Relaxed structures: ZnSe

In ZnSe, every Zn atom was replaced by Mg or Cd. Each began in the structure of ZnSe, and the atoms and the lattice relaxed within its symmetry.

ZnSe (P63mc), relaxed in PW91 (SIESTA):
{"group": "P6_3mc", "cell": {"a": 4.083, "c": 6.685}, "sites": [["Se", "2b", "1/3", "2/3", 0.1223], ["Zn", "2b", "1/3", "2/3", 0.4974]]}

MgSe (P63mc), relaxed in LAK (VASP):
{"group": "P6_3mc", "cell": {"a": 4.229, "c": 6.858}, "sites": [["Mg", "2b", "1/3", "2/3", 0.4986], ["Se", "2b", "1/3", "2/3", 0.1211]]}

MgSe (P63mc), relaxed in PW91 (SIESTA):
{"group": "P6_3mc", "cell": {"a": 4.284, "c": 6.894}, "sites": [["Mg", "2b", "1/3", "2/3", 0.4995], ["Se", "2b", "1/3", "2/3", 0.1201]]}
